Relaxed structures: InGaTe2

Biaxial strain was applied to InGaTe2 in the (010) plane. Positive strain is tensile. Indices refer to the conventional cell of the ordered crystal (I222). On the tetragonal axes of the simpler crystal in which Ga and In aren't told apart, (010) is of the type {100}. The atoms and the rest of the lattice relaxed, so that the only stress is the imposed one.

InGaTe2 (I222), -2% biaxial strain in the (010) plane, relaxed in PBE (VASP):
{"group": "I222", "cell": {"a": 6.866, "b": 8.32, "c": 8.536}, "sites": [["Ga", "2b", 0, 0.5, 0.5], ["Ga", "2d", 0, 0.5, 0], ["In", "2a", 0, 0, 0], ["In", "2c", 0, 0, 0.5], ["Te", "8k", 0.2327, 0.3187, 0.8182]]}

InGaTe2 (I222), -1% biaxial strain in the (010) plane, relaxed in PBE (VASP):
{"group": "I222", "cell": {"a": 6.936, "b": 8.405, "c": 8.465}, "sites": [["Ga", "2b", 0, 0.5, 0.5], ["Ga", "2d", 0, 0.5, 0], ["In", "2a", 0, 0, 0], ["In", "2c", 0, 0, 0.5], ["Te", "8k", 0.2325, 0.3204, 0.8183]]}

InGaTe2 (I222), +1% biaxial strain in the (010) plane, relaxed in PBE (VASP):
{"group": "I222", "cell": {"a": 7.076, "b": 8.325, "c": 8.575}, "sites": [["Ga", "2b", 0, 0.5, 0.5], ["Ga", "2c", 0, 0, 0.5], ["In", "2a", 0, 0, 0], ["In", "2d", 0, 0.5, 0], ["Te", "8k", 0.2321, 0.1819, 0.3243]]}

InGaTe2 (I222), +2% biaxial strain in the (010) plane, relaxed in PBE (VASP):
{"group": "I222", "cell": {"a": 7.146, "b": 8.258, "c": 8.66}, "sites": [["Ga", "2b", 0, 0.5, 0.5], ["Ga", "2c", 0, 0, 0.5], ["In", "2a", 0, 0, 0], ["In", "2d", 0, 0.5, 0], ["Te", "8k", 0.2318, 0.1822, 0.3263]]}

InGaTe2 (I222), +2% biaxial strain in the (010) plane, other dimensions held, relaxed in PBE (VASP):
{"group": "I222", "cell": {"a": 7.146, "b": 8.395, "c": 8.66}, "sites": [["Ga", "2b", 0, 0.5, 0.5], ["Ga", "2c", 0, 0, 0.5], ["In", "2a", 0, 0, 0], ["In", "2d", 0, 0.5, 0], ["Te", "8k", 0.232, 0.18, 0.3267]]}
